Relaxed structures: CoCuSn2

One point defect at a time was put into CoCuSn2: Co vacancy; Cu-on-Co antisite; Sn-on-Cu antisite. The perfect cell has 36 atoms. Its lattice was held, and the atoms relaxed.

A neutral Co vacancy in CoCuSn2 (P-3m1), 36-atom cell, relaxed in PBEsol:
{"group": "R-3m", "cell": {"a": 11.939, "c": 15.112}, "sites": [["Co", "6c", 0, 0, 0.3362], ["Co", "18f", 0, 0.3299, 0], ["Cu", "3b", 0, 0, 0.5], ["Cu", "6c", 0, 0, 0.1683], ["Cu", "18g", 0, 0.333, 0.5], ["Sn", "18h", 0.1092, 0.2184, 0.9221], ["Sn", "18h", 0.1103, 0.5551, 0.2573], ["Sn", "18h", 0.1111, 0.2222, 0.2584]]}

A neutral Cu-on-Co antisite in CoCuSn2 (P-3m1), 36-atom cell, relaxed in PBEsol:
{"group": "R-3m", "cell": {"a": 11.939, "c": 15.112}, "sites": [["Co", "6c", 0, 0, 0.3334], ["Co", "18f", 0, 0.3346, 0], ["Cu", "3a", 0, 0, 0], ["Cu", "3b", 0, 0, 0.5], ["Cu", "6c", 0, 0, 0.1647], ["Cu", "18g", 0, 0.3303, 0.5], ["Sn", "18h", 0.1036, 0.5518, 0.5881], ["Sn", "18h", 0.1107, 0.2213, 0.2561], ["Sn", "18h", 0.1109, 0.2217, 0.5911]]}

A neutral Sn-on-Cu antisite in CoCuSn2 (P-3m1), 36-atom cell, relaxed in PBEsol:
{"group": "R-3m", "cell": {"a": 11.939, "c": 15.112}, "sites": [["Co", "3b", 0, 0, 0.5], ["Co", "6c", 0, 0, 0.1642], ["Co", "18g", 0, 0.3325, 0.5], ["Cu", "6c", 0, 0, 0.3313], ["Cu", "18f", 0, 0.3341, 0], ["Sn", "3a", 0, 0, 0], ["Sn", "18h", 0.0947, 0.5474, 0.762], ["Sn", "18h", 0.1098, 0.2197, 0.4214], ["Sn", "18h", 0.1111, 0.2222, 0.7585]]}
